Relaxed structures: IrCoGe2

In IrCoGe2, one Ge atom in 16 was replaced by Si, Ga or In. All runs used one cell of 32 atoms, in which the atoms and the lattice relaxed.

Si substituting for Ge in IrCoGe2 (Fm-3m), 1 in 16, spin-polarized, relaxed in r2SCAN:
{"group": "F-43m", "cell": {"a": 12.035}, "sites": [["Co", "16e", 0.1229, 0.1229, 0.1229], ["Co", "16e", 0.1253, 0.1253, 0.6253], ["Ge", "4b", 0, 0, 0.5], ["Ge", "4c", 0.25, 0.25, 0.25], ["Ge", "4d", 0.25, 0.25, 0.75], ["Ge", "24f", 0, 0, 0.2495], ["Ge", "24g", 0.0001, 0.25, 0.75], ["Ir", "16e", 0.1207, 0.1207, 0.8793], ["Ir", "16e", 0.124, 0.124, 0.376], ["Si", "4a", 0, 0, 0]]}

Si substituting for Ge in IrCoGe2 (Fm-3m), 1 in 16, spin-polarized, relaxed in PBEsol:
{"group": "F-43m", "cell": {"a": 11.956}, "sites": [["Co", "16e", 0.1218, 0.1218, 0.1218], ["Co", "16e", 0.1244, 0.1244, 0.6244], ["Ge", "4b", 0, 0, 0.5], ["Ge", "4c", 0.25, 0.25, 0.25], ["Ge", "4d", 0.25, 0.25, 0.75], ["Ge", "24f", 0, 0, 0.2499], ["Ge", "24g", 0.0006, 0.25, 0.75], ["Ir", "16e", 0.1209, 0.1209, 0.8791], ["Ir", "16e", 0.1242, 0.1242, 0.3758], ["Si", "4a", 0, 0, 0]]}

Ga substituting for Ge in IrCoGe2 (Fm-3m), 1 in 16, spin-polarized, relaxed in r2SCAN:
{"group": "F-43m", "cell": {"a": 12.043}, "sites": [["Co", "16e", 0.1247, 0.1247, 0.6247], ["Co", "16e", 0.1252, 0.1252, 0.1252], ["Ga", "4a", 0, 0, 0], ["Ge", "4b", 0, 0, 0.5], ["Ge", "4c", 0.25, 0.25, 0.25], ["Ge", "4d", 0.25, 0.25, 0.75], ["Ge", "24f", 0, 0, 0.2478], ["Ge", "24g", 0.0003, 0.25, 0.25], ["Ir", "16e", 0.1245, 0.1245, 0.3755], ["Ir", "16e", 0.1255, 0.1255, 0.8745]]}

Ga substituting for Ge in IrCoGe2 (Fm-3m), 1 in 16, spin-polarized, relaxed in PBEsol:
{"group": "F-43m", "cell": {"a": 11.967}, "sites": [["Co", "16e", 0.1248, 0.1248, 0.6248], ["Co", "16e", 0.1255, 0.1255, 0.1255], ["Ga", "4a", 0, 0, 0], ["Ge", "4b", 0, 0, 0.5], ["Ge", "4c", 0.25, 0.25, 0.25], ["Ge", "4d", 0.25, 0.25, 0.75], ["Ge", "24f", 0, 0, 0.2481], ["Ge", "24g", 0.0003, 0.25, 0.25], ["Ir", "16e", 0.1245, 0.1245, 0.3755], ["Ir", "16e", 0.1254, 0.1254, 0.8746]]}

In substituting for Ge in IrCoGe2 (Fm-3m), 1 in 16, spin-polarized, relaxed in r2SCAN:
{"group": "F-43m", "cell": {"a": 12.109}, "sites": [["Co", "16e", 0.1245, 0.1245, 0.6245], ["Co", "16e", 0.1287, 0.1287, 0.1287], ["Ge", "4b", 0, 0, 0.5], ["Ge", "4c", 0.25, 0.25, 0.25], ["Ge", "4d", 0.25, 0.25, 0.75], ["Ge", "24f", 0, 0, 0.2501], ["Ge", "24g", 0.0003, 0.25, 0.25], ["In", "4a", 0, 0, 0], ["Ir", "16e", 0.1253, 0.1253, 0.3747], ["Ir", "16e", 0.1297, 0.1297, 0.8703]]}

In substituting for Ge in IrCoGe2 (Fm-3m), 1 in 16, spin-polarized, relaxed in PBEsol:
{"group": "F-43m", "cell": {"a": 12.025}, "sites": [["Co", "16e", 0.125, 0.125, 0.625], ["Co", "16e", 0.1299, 0.1299, 0.1299], ["Ge", "4b", 0, 0, 0.5], ["Ge", "4c", 0.25, 0.25, 0.25], ["Ge", "4d", 0.25, 0.25, 0.75], ["Ge", "24f", 0, 0, 0.2499], ["Ge", "24g", 0.0007, 0.25, 0.25], ["In", "4a", 0, 0, 0], ["Ir", "16e", 0.1251, 0.1251, 0.3749], ["Ir", "16e", 0.1297, 0.1297, 0.8703]]}
